Crystal record: Mg2Ni9O13 (C2/m)

The starting structure is Materials Project mp-1045897.

VASP relaxed the atoms and the lattice in PBE+U, with PBE PAW potentials (O, Mg, Ni_pv), a 520 eV cutoff, Gaussian smearing of 0.05 eV, U = 6.2 eV on Ni d and 8×8×2 k-points along the computed cell's own vectors. r2SCAN was run once at that geometry, with no U, from the same starting spins. The spins are collinear and spin–orbit coupling is left out, so no moment has an orbital part. An atom's moment is the part within a sphere round it, so the atoms' moments needn't add up to the cell's. In a test, such moments on V to Ni lay typically 0.2 to 0.4 μB from measured ordered moments. In a test, a search of spin orders like the one below ended with antiparallel spins for three in four known antiferromagnets, and with parallel ones for seven in eight ferromagnets.

Computing times, on virtual CPUs of a shared server
Method | k-points | Work | Runs | Total CPU time
PBE+U (VASP) | 8×8×2 | 1 cell of 24 atoms, relaxed | 10 | 62 h
r2SCAN (VASP) | 8×8×2 | 1 cell of 24 atoms, fixed geometry | 1 | 7.5 h
A total includes any relaxation, mostly from another method's geometry, and further runs for band edges, spin states, other properties or references, whose cells and meshes can differ.

In a metal, r2SCAN tends to overstate moments. The PBE+U formation energy is against the pure elements, each relaxed by the same method but with no U on Ni. It includes the fitted corrections of Wang et al. (2021) that the Materials Project uses: −0.687 eV for each O and −2.541 eV for each Ni. In a test on known compounds, such values lay typically 0.05 eV per atom from measured enthalpies, and over 0.18 in one case of ten. It doesn't show whether the crystal is stable against other compounds.

Property | Method and value
Net spin moment of the 24-atom cell | PBE+U gives 14.00 μB, r2SCAN gives 14.00 μB
Formation energy | PBE+U gives −1.396 eV/atom
Volume | PBE+U gives 9.51 Å³ per atom

In PBE+U the state given has parallel spins, and no gap or one of under 0.1 eV. Its spins started with sizes of 3 μB on Ni. The crystal was first relaxed from a start with parallel spins, and two other patterns of signs were then tried at that geometry. The first state is the one given. The nearest other had antiparallel spins that don't cancel, with a net moment of 1.35 μB for this cell, and lay 47 meV per atom of Ni above it. An order that wasn't tried may lie lower. The relaxation kept the symmetry of the atoms and their starting spins. Any distortions of under 0.02 Å were then averaged out.

The crystal is monoclinic (C2/m). Its 24-atom cell in extended XYZ format, in Å:
24
Lattice="4.8817 -1.4579 -0.0159 4.8817 1.4579 -0.0159 -2.5753 0 16.0371" pbc="T T T"
O 0 0 0
O 7.85 0 3.647
O -0.662 0 12.358
O 2.705 0 1.143
O 4.483 0 14.863
O 5.345 0 2.371
O 1.843 0 13.634
O 5.346 0 4.944
O 1.842 0 11.062
O 2.73 0 6.186
O 4.458 0 9.819
O 0.062 0 7.401
O 7.126 0 8.605
Mg 1.524 0 3.686
Mg 5.664 0 12.319
Ni 3.594 0 8.003
Ni 6.216 0 0.64
Ni 0.972 0 15.366
Ni 6.256 0 6.686
Ni 0.932 0 9.319
Ni 8.843 0 1.973
Ni -1.655 0 14.033
Ni 8.858 0 5.322
Ni -1.67 0 10.684

Spin moments in μB, in the same order of atoms:
PBE+U: −0.01 −0.15 −0.15 −0.06 −0.06 −0.12 −0.12 −0.10 −0.10 −0.03 −0.03 0.03 0.03 0.01 0.01 1.70 1.59 1.59 1.67 1.67 1.67 1.67 1.67 1.67
r2SCAN: 0.11 0.03 0.03 0.07 0.07 0.06 0.06 0.09 0.09 0.08 0.08 0.14 0.14 0.01 0.01 1.53 1.32 1.32 1.43 1.43 1.40 1.40 1.40 1.40